Relaxed structures: Cd2ZnS2Se

Films of Cd2ZnS2Se with (11-20) faces were cut to different thicknesses. Each has the bulk's composition, and bare surfaces. Indices refer to the conventional cell of the ordered crystal (P3m1). The in-plane lattice was held at the bulk's, and all atoms relaxed.

The (11-20) surface of Cd2ZnS2Se (P3m1), 4.1 Å film, relaxed in PBE (GPAW):
12
Lattice="10.2292 0 0 0 7.1387 0 0 0 15.0651" pbc="T T F"
Se 9.136 1.272 6.137
S 2.406 3.823 6.307
S 5.962 6.142 6.606
Cd 0.085 3.377 7.138
Zn 6.967 0.998 7.171
Cd 3.575 5.804 7.264
Cd 3.575 2.235 7.801
Zn 6.967 4.568 7.894
Cd 0.085 6.946 7.927
S 5.962 2.573 8.459
S 2.406 0.254 8.758
Se 9.136 4.841 8.928

The (11-20) surface of Cd2ZnS2Se (P3m1), 6.2 Å film, relaxed in PBE (GPAW):
18
Lattice="10.2292 0 0 0 7.1387 0 0 0 17.1301" pbc="T T F"
Se 9.172 1.136 6.195
S 2.6 3.587 6.336
S 6.034 6.068 6.588
Cd 0.162 3.355 6.749
Cd 3.582 5.792 6.88
Zn 6.913 1.014 7.029
S 2.415 0.157 8.565
Cd 10.045 0.21 8.565
Cd 3.371 2.544 8.565
S 5.993 2.537 8.565
Se 9.185 4.832 8.565
Zn 6.688 4.926 8.565
Zn 6.913 1.014 10.101
Cd 3.582 5.792 10.25
Cd 0.162 3.355 10.381
S 6.034 6.068 10.542
S 2.6 3.587 10.794
Se 9.172 1.136 10.936

The (11-20) surface of Cd2ZnS2Se (P3m1), 8.3 Å film, relaxed in PBE (GPAW):
24
Lattice="10.2292 0 0 0 7.1387 0 0 0 19.1952" pbc="T T F"
Se 9.13 1.166 6.098
S 2.574 3.606 6.276
S 6.057 6.054 6.66
Cd 0.158 3.319 6.826
Cd 3.62 5.729 7.012
Zn 6.955 0.989 7.15
Cd 10.162 0.107 8.29
Cd 3.413 2.477 8.381
Zn 6.725 4.843 8.533
S 2.484 0.111 8.645
S 6.002 2.494 8.642
Se 9.21 4.796 8.631
S 2.484 3.681 10.55
Se 9.21 1.227 10.564
S 6.002 6.063 10.553
Zn 6.725 1.273 10.662
Cd 3.413 6.047 10.814
Cd 10.162 3.677 10.905
Zn 6.955 4.559 12.045
Cd 3.62 2.16 12.183
Cd 0.158 6.888 12.37
S 6.057 2.485 12.536
S 2.574 0.037 12.919
Se 9.13 4.736 13.098
